Crystal record: Mn6S3SeTe2 (Cm)

This crystal was modelled from Cd6S3SeTe2 (Cm; itself made from CdS by substitution) by replacing Cd by Zn, then replacing Zn by Mn.

Method
The geometry is from PBEsol (Quantum ESPRESSO, 45 Ry cutoff) under symmetry constraints. Values from the machine-learned potential PET-OMat-S follow a separate relaxation.

Computing times, on virtual CPUs of a shared Intel Xeon server
Method | k-points | One run
PBEsol (Quantum ESPRESSO) | 8×8×4 | 11 min on 16 CPUs
r2SCAN (VASP) | 8×8×4 | not given
HSE06 (VASP) | 5×5×2 | not given
PET-OMat-S | n/a | under 1 s on 1 CPU
PBEsol+DMFT (w2dynamics) | 8×8×4 | not given
One run is the wall time to compute the 12-atom cell from scratch, at fixed geometry with those k-points, plus any analysis of its bands, orbitals and charges, which differs between methods. DMFT's k-points and times are for primitive cells, which can have fewer atoms, and one run covers its bands and all the iterations of its loop.

The formation energy's elemental references include antiferromagnetic fcc Mn and the S8 molecule. The density of states is a broadened average over interpolated bands, and can be 20% or more from the value at the Fermi level itself. The spins were started parallel, and another order may lie lower.

Structure
The crystal is monoclinic (Cm). Its primitive cell in extended XYZ format, in Å:
12
Lattice="0 -4.0819 0 -7.5854 2.041 0.0247 2.5883 0 -9.4668" pbc="T T T"
S 0.1 -2.041 -1.392
S -3.089 -2.041 -7.863
S -3.338 0 -0.895
Se -1.569 0 -4.48
Mn 0.595 0 -5.665
Mn -4.211 0 -8.518
Mn -5.276 0 -2.285
Mn -2.654 -2.041 -5.492
Mn -1.052 -2.041 -9.144
Mn -1.127 0 -1.947
Te 0.938 -2.041 -7.329
Te -4.931 -2.041 -3.981

Properties
Property | PBEsol | PET-OMat-S
Formation energy (eV/atom) | −0.153 | −0.321
Spin moment per atom (μB) | 2.43 | n/a
Volume per atom (Å³) | 24.40 | 25.83
Bulk modulus (GPa) | n/a | 39
Density of states within 0.4 eV of E_F (states/eV per atom) | 0.63 | n/a

It has no band gap in PBEsol, and the states at the Fermi level are mainly Mn d. Dynamical mean-field theory (PBEsol+DMFT in w2dynamics; U = 6 eV and J = 0.76 eV on Mn d; a static U of 3 eV on S p and 3 eV on Se p and 2 eV on Te p) describes the paramagnet at 600 K. Such results depend on U and J, and a gap is typically 0.6 eV off. The paramagnet is an insulator, whose states are 34% Mn d just below the gap and 91% just above. It has a gap of about 0.6 eV and unscreened d moments of up to 4.5 μB.

Stability
At 0 K, PET-OMat-S finds no imaginary vibration in a supercell of 24 atoms.